Monoclinic SnGe6S2Se5 from first principles

The starting structure is that of GeSe (Fm-3m), with 1/7 of the Ge replaced by Sn and 2/7 of the Se replaced by S in one ordered arrangement.

GPAW relaxed the cell in PBEsol, with GPAW's PBE PAW data sets, plane waves to 550 eV, Gaussian smearing of 0.1 eV. A copy was also relaxed with the machine-learned potential PET-MAD-S 1.6.

Computing times, on virtual CPUs of a shared Intel Xeon server
Method | k-points | One run
PBEsol (GPAW) | 9×9×3 | 3.5 min on 8 CPUs
r2SCAN (VASP) | 9×9×3 | not given
PET-MAD-S 1.6 | n/a | under 1 s on 1 CPU
One run is the wall time to compute the 14-atom cell from scratch, at fixed geometry with those k-points, plus any analysis of its bands, orbitals and charges, which differs between methods.

A machine-learned potential finds that this structure, once disturbed, distorts and gains at least 17 meV per atom. The formation energy's elemental references include the S8 molecule. The density of states is a broadened average over interpolated bands, and can be 20% or more from the value at the Fermi level itself.

The crystal is monoclinic (C2/m). Its primitive cell in POSCAR format:
SnGe6S2Se5
1.0
6.4879 -1.962 0.0223
6.4879 1.962 0.0223
-1.139 0 11.8003
S Ge Se Sn
2 6 5 1
Direct
0.7208 0.7208 0.3563
0.2792 0.2792 0.6437
0.9198 0.9198 0.7074
0.0802 0.0802 0.2926
0.6452 0.6452 0.5701
0.2135 0.2135 0.8415
0.7865 0.7865 0.1585
0.3548 0.3548 0.4299
0.8457 0.8457 0.9209
0.4363 0.4363 0.2284
0 0 0.5
0.5637 0.5637 0.7716
0.1543 0.1543 0.0791
0.5 0.5 0

Property | Method and value
Formation energy (eV/atom) | PBEsol gives −0.276, PET-MAD-S 1.6 gives −0.182
Volume per atom (Å³) | PBEsol gives 21.47, PET-MAD-S 1.6 gives 22.97
Bulk modulus (GPa) | PET-MAD-S 1.6 gives 41
Density of states within 0.4 eV of E_F (states/eV per atom) | PBEsol gives 0.07

It has no band gap in PBEsol.

At 0 K, PET-MAD-S 1.6 finds it unstable, with imaginary vibration at the zone centre (down to 104i cm⁻¹).